Relaxed structures: SnSi3Ge4

In SnSi3Ge4, one Sn atom in 4 was replaced by Ga, Sb or Bi. All runs used one cell of 32 atoms, in which the atoms and the lattice relaxed.

SnSi3Ge4 (P3m1), relaxed in PBE (GPAW):
{"group": "P3m1", "cell": {"a": 4.056, "c": 13.401}, "sites": [["Ge", "1a", 0, 0, 0.3928], ["Ge", "1b", "1/3", "2/3", 0.3298], ["Ge", "1c", "2/3", "1/3", 0.6721], ["Ge", "1c", "2/3", "1/3", 0.8584], ["Si", "1a", 0, 0, 0.0928], ["Si", "1a", 0, 0, 0.9162], ["Si", "1b", "1/3", "2/3", 0.1463], ["Sn", "1a", 0, 0, 0.5915]]}

Ga substituting for Sn in SnSi3Ge4 (P3m1), 1 in 4, relaxed in PBE (GPAW):
{"group": "P3m1", "cell": {"a": 8.048, "c": 13.393}, "sites": [["Ga", "1a", 0, 0, 0.4125], ["Ge", "1a", 0, 0, 0.5981], ["Ge", "1b", "1/3", "2/3", 0.6699], ["Ge", "1c", "2/3", "1/3", 0.1435], ["Ge", "1c", "2/3", "1/3", 0.3293], ["Ge", "3d", 0.1564, 0.3128, 0.3296], ["Ge", "3d", 0.1662, 0.3323, 0.1439], ["Ge", "3d", 0.3295, 0.1648, 0.6689], ["Ge", "3d", 0.5005, 0.0009, 0.6062], ["Si", "1a", 0, 0, 0.083], ["Si", "1a", 0, 0, 0.9068], ["Si", "1b", "1/3", "2/3", 0.8531], ["Si", "3d", 0.0002, 0.5001, 0.0847], ["Si", "3d", 0.3331, 0.1666, 0.8522], ["Si", "3d", 0.5001, 0.0001, 0.9077], ["Sn", "3d", 0.0067, 0.5033, 0.408]]}

Sb substituting for Sn in SnSi3Ge4 (P3m1), 1 in 4, relaxed in PBE (GPAW):
{"group": "P3m1", "cell": {"a": 8.123, "c": 13.393}, "sites": [["Ge", "1a", 0, 0, 0.6108], ["Ge", "1b", "1/3", "2/3", 0.6716], ["Ge", "1c", "2/3", "1/3", 0.1389], ["Ge", "1c", "2/3", "1/3", 0.3252], ["Ge", "3d", 0.0007, 0.5003, 0.6089], ["Ge", "3d", 0.1665, 0.3329, 0.1394], ["Ge", "3d", 0.1706, 0.3411, 0.3269], ["Ge", "3d", 0.3357, 0.1678, 0.6712], ["Sb", "1a", 0, 0, 0.4063], ["Si", "1a", 0, 0, 0.0831], ["Si", "1a", 0, 0, 0.9066], ["Si", "1b", "1/3", "2/3", 0.8548], ["Si", "3d", 0.0004, 0.5002, 0.9064], ["Si", "3d", 0.3329, 0.1664, 0.8548], ["Si", "3d", 0.5, 0, 0.0829], ["Sn", "3d", 0.5028, 0.0056, 0.4104]]}

Bi substituting for Sn in SnSi3Ge4 (P3m1), 1 in 4, relaxed in PBE (GPAW):
{"group": "P3m1", "cell": {"a": 8.136, "c": 13.448}, "sites": [["Bi", "1a", 0, 0, 0.4079], ["Ge", "1a", 0, 0, 0.6164], ["Ge", "1b", "1/3", "2/3", 0.6717], ["Ge", "1c", "2/3", "1/3", 0.1389], ["Ge", "1c", "2/3", "1/3", 0.3251], ["Ge", "3d", 0.0009, 0.5005, 0.6086], ["Ge", "3d", 0.167, 0.3341, 0.1387], ["Ge", "3d", 0.1739, 0.3477, 0.3248], ["Ge", "3d", 0.337, 0.1685, 0.6723], ["Si", "1a", 0, 0, 0.0832], ["Si", "1a", 0, 0, 0.9068], ["Si", "1b", "1/3", "2/3", 0.8547], ["Si", "3d", 0.0001, 0.5001, 0.9067], ["Si", "3d", 0.3336, 0.1668, 0.8551], ["Si", "3d", 0.5001, 0.0002, 0.0824], ["Sn", "3d", 0.5026, 0.0052, 0.4099]]}
